Relaxed structures: GaAlN2

Films of GaAlN2 with (110) faces were cut to different thicknesses. Each has the bulk's composition, and bare surfaces. Indices refer to the conventional cell of the ordered crystal (P4/mmm). On the cubic axes of the simpler crystal in which Al and Ga aren't told apart, (110) is of the type {100}. The in-plane lattice was held at the bulk's, and all atoms relaxed.

The (110) surface of GaAlN2 (P4/mmm), 6.2 Å film, relaxed in PBEsol (Quantum ESPRESSO):
12
Lattice="4.1452 0 0 0 4.1414 0 0 0 17.1397" pbc="T T F"
N 2.073 2.071 6.432
N 0 0 6.526
Ga 2.073 0 6.479
Al 0 2.071 6.592
Al 0 0 8.57
N 2.073 0 8.57
N 0 2.071 8.57
Ga 2.073 2.071 8.57
Al 0 2.071 10.548
N 0 0 10.614
Ga 2.073 0 10.661
N 2.073 2.071 10.708

The (110) surface of GaAlN2 (P4/mmm), 10.3 Å film, relaxed in PBEsol (Quantum ESPRESSO):
20
Lattice="4.1452 0 0 0 4.1414 0 0 0 21.2795" pbc="T T F"
N 2.073 2.071 6.423
N 0 0 6.533
Ga 2.073 0 6.472
Al 0 2.071 6.602
Ga 2.073 2.071 8.546
Al 0 0 8.579
N 2.073 0 8.561
N 0 2.071 8.592
N 0 0 10.64
Ga 2.073 0 10.64
Al 0 2.071 10.64
N 2.073 2.071 10.64
Al 0 0 12.701
N 2.073 0 12.719
N 0 2.071 12.688
Ga 2.073 2.071 12.733
N 0 0 14.746
Al 0 2.071 14.678
Ga 2.073 0 14.807
N 2.073 2.071 14.857

The (110) surface of GaAlN2 (P4/mmm), 14.5 Å film, relaxed in PBEsol (Quantum ESPRESSO):
28
Lattice="4.1452 0 0 0 4.1414 0 0 0 25.4192" pbc="T T F"
N 2.073 2.071 6.42
N 0 0 6.532
Ga 2.073 0 6.47
Al 0 2.071 6.601
Ga 2.073 2.071 8.542
Al 0 0 8.578
N 2.073 0 8.558
N 0 2.071 8.591
N 0 0 10.642
Ga 2.073 0 10.635
Al 0 2.071 10.644
N 2.073 2.071 10.633
Al 0 0 12.71
N 2.073 0 12.71
N 0 2.071 12.71
Ga 2.073 2.071 12.71
N 0 0 14.777
Ga 2.073 0 14.785
Al 0 2.071 14.775
N 2.073 2.071 14.787
Al 0 0 16.841
N 0 2.071 16.828
N 2.073 0 16.861
Ga 2.073 2.071 16.877
Al 0 2.071 18.818
N 0 0 18.887
Ga 2.073 0 18.949
N 2.073 2.071 18.999

The (110) surface of GaAlN2 (P4/mmm), 18.6 Å film, relaxed in PBEsol (Quantum ESPRESSO):
36
Lattice="4.1452 0 0 0 4.1414 0 0 0 29.5589" pbc="T T F"
N 2.073 2.071 6.415
N 0 0 6.527
Ga 2.073 0 6.464
Al 0 2.071 6.597
Ga 2.073 2.071 8.538
Al 0 0 8.574
N 2.073 0 8.553
N 0 2.071 8.587
N 0 0 10.639
Ga 2.073 0 10.631
Al 0 2.071 10.641
N 2.073 2.071 10.629
Al 0 0 12.708
N 2.073 0 12.706
N 0 2.071 12.708
Ga 2.073 2.071 12.705
N 0 0 14.779
Ga 2.073 0 14.779
Al 0 2.071 14.779
N 2.073 2.071 14.779
Al 0 0 16.851
N 2.073 0 16.853
N 0 2.071 16.851
Ga 2.073 2.071 16.854
N 0 0 18.92
Ga 2.073 0 18.928
Al 0 2.071 18.918
N 2.073 2.071 18.93
Al 0 0 20.985
N 2.073 0 21.006
N 0 2.071 20.972
Ga 2.073 2.071 21.021
N 0 0 23.032
Al 0 2.071 22.962
Ga 2.073 0 23.094
N 2.073 2.071 23.144
